Relaxed structures: HfTiGe2Si2

Films of HfTiGe2Si2 with (110) faces were cut to different thicknesses. Each has the bulk's composition, and bare surfaces. Indices refer to the conventional cell of the ordered crystal (F222). The in-plane lattice was held at the bulk's, and all atoms relaxed.

The (110) surface of HfTiGe2Si2 (F222), 4.4 Å film, relaxed in PBE:
12
Lattice="8.8708 0 0 0 5.0137 0 0 0 16.604" pbc="T T F"
Ge 1.429 2.39 6.845
Ge 3.784 4.769 6.803
Si 5.587 1.354 7.232
Si 8.435 3.93 7.191
Ti 7.965 1.383 8.098
Hf 6.065 3.79 8.18
Hf 1.63 0.03 8.424
Ti 3.53 2.437 8.506
Si 1.151 2.466 9.372
Si 4 4.903 9.413
Ge 5.864 1.43 9.759
Ge 8.22 4.065 9.801

The (110) surface of HfTiGe2Si2 (F222), 6.5 Å film, relaxed in PBE:
18
Lattice="8.8708 0 0 0 5.0137 0 0 0 18.7852" pbc="T T F"
Ge 2.044 0.095 6.305
Si 4.573 2.653 6.41
Ge 6.228 1.243 7.624
Si 4.264 4.696 7.699
Ge 2.402 2.325 7.778
Si 0.416 3.789 7.84
Ti 8.78 1.243 8.239
Hf 6.754 3.73 8.235
Hf 2.331 0.04 9.393
Ti 4.369 2.547 9.393
Ti 8.78 3.85 10.546
Hf 6.754 1.363 10.55
Si 0.416 1.305 10.946
Ge 2.402 2.768 11.007
Si 4.264 0.397 11.087
Ge 6.228 3.85 11.161
Si 4.573 2.44 12.376
Ge 2.044 4.998 12.48

The (110) surface of HfTiGe2Si2 (F222), 8.7 Å film, relaxed in PBE:
24
Lattice="8.8708 0 0 0 5.0137 0 0 0 20.9663" pbc="T T F"
Ge 1.899 4.693 6.624
Si 4.668 2.148 6.774
Hf 6.673 3.787 7.195
Ti 0.037 1.279 7.429
Ge 2.367 2.376 7.807
Si 4.297 4.839 7.786
Ge 6.562 1.267 8.471
Si 0.047 3.736 8.56
Ti 4.43 2.539 9.517
Hf 2.237 5.004 9.513
Ge 6.653 3.865 10.025
Si 0.047 1.395 10.06
Ge 2.218 2.501 10.941
Si 4.482 4.972 10.906
Ti 8.865 3.827 11.45
Hf 6.673 1.362 11.453
Si 4.483 2.63 12.406
Ge 2.126 0.086 12.495
Si 8.733 1.528 13.18
Ge 6.803 3.99 13.159
Ti 4.473 0.074 13.537
Hf 2.238 2.579 13.771
Si 0.233 4.218 14.193
Ge 6.334 1.673 14.342

The (110) surface of HfTiGe2Si2 (F222), 10.9 Å film, relaxed in PBE:
30
Lattice="8.8708 0 0 0 5.0137 0 0 0 23.1474" pbc="T T F"
Ge 2.427 0.566 6.353
Si 4.468 2.246 6.703
Hf 6.585 3.717 7.225
Ti 0.062 1.203 7.471
Ge 2.236 2.585 7.986
Si 4.393 4.967 7.956
Ge 6.569 1.232 8.451
Si 0.007 3.719 8.505
Hf 2.178 0.045 9.372
Ti 4.439 2.536 9.432
Si 8.84 1.362 10.109
Ge 6.67 3.814 10.062
Ge 2.175 2.518 10.871
Si 4.423 4.972 10.865
Hf 6.608 1.313 11.574
Ti 8.853 3.82 11.574
Ge 2.175 0.108 12.276
Si 4.423 2.668 12.282
Si 8.84 1.264 13.039
Ge 6.67 3.826 13.086
Ti 4.439 0.09 13.715
Hf 2.178 2.581 13.776
Si 0.007 3.92 14.643
Ge 6.569 1.394 14.696
Ge 2.236 0.041 15.161
Si 4.393 2.672 15.191
Ti 0.062 1.423 15.677
Hf 6.585 3.923 15.923
Si 4.468 0.38 16.445
Ge 2.427 2.06 16.795
